Ca2Rh6GaSnGe2 (P-6m2)

Ca2Rh6GaSnGe2 was modelled from CaRh3GaGe (P-6m2) by replacing 50% of the Ga by Sn in an ordered pattern.

Our DFT code relaxed the cell in r2SCAN, with our DFT code's soft PAW datasets, plane waves to 500 eV, Gaussian smearing of 0.1 eV. A copy was also relaxed with the hybrid HSE06 (our DFT code), PBEsol (our DFT code) and the machine-learned potential SevenNet-0.

Computing times, on virtual CPUs of a shared AMD EPYC server
Method | k-points | One run
r2SCAN (our DFT code) | 7×7×4 | 90 s on 1 CPU
PBEsol (our DFT code) | 7×7×4 | 43 s on 1 CPU
OFR2 (VASP) | 7×7×4 | not given
r2SCAN+D3(BJ)+SOC (our DFT code) | 7×7×4 | 2.1 min on 2 CPUs
HSE06 (our DFT code) | 7×7×4 | 84 s on 8 CPUs
SevenNet-0 | n/a | under 1 s on 1 CPU
One run is the wall time to compute the 12-atom cell from scratch, at fixed geometry with those k-points, plus any analysis of its bands, orbitals and charges, which differs between methods.

A machine-learned potential finds that this structure, once disturbed, distorts and gains at least 5 meV per atom. HSE06 tends to make a metal's bands too wide and its moments too large, so a GGA is often nearer to measurement. The density of states is a broadened average over interpolated bands, and can be 20% or more from the value at the Fermi level itself. The k-mesh alone can make changes of about 3% in the density of states, so its trend here is hardly resolved.

The crystal is hexagonal (P-6m2). Its primitive cell in POSCAR format:
Ca2Rh6GaSnGe2
1.0
5.7289 0 0
-2.8645 4.9614 0
0 0 7.5206
Ca Sn Ga Ge Rh
2 1 1 2 6
Direct
0 0 0
0 0 0.5
0.3333 0.6667 0
0.3333 0.6667 0.5
0.6667 0.3333 0
0.6667 0.3333 0.5
0.504 0.496 0.2583
0.504 0.496 0.7417
0.992 0.496 0.2583
0.992 0.496 0.7417
0.504 0.008 0.2583
0.504 0.008 0.7417

Property | Method and value
Formation energy (eV/atom) | r2SCAN gives −0.679, HSE06 gives −0.820, PBEsol gives −0.637, SevenNet-0 gives −0.678
Volume per atom (Å³) | r2SCAN gives 17.81, HSE06 gives 17.78, PBEsol gives 17.51, SevenNet-0 gives 18.31
Bulk modulus (GPa) | SevenNet-0 gives 135
Density of states within 0.4 eV of E_F (states/eV per atom) | r2SCAN gives 0.45, HSE06 gives 0.31, PBEsol gives 0.52

It has no band gap in r2SCAN. It has none in HSE06 either.

At 0 K, r2SCAN finds it unstable, with imaginary vibration at the zone centre (down to 42i cm⁻¹).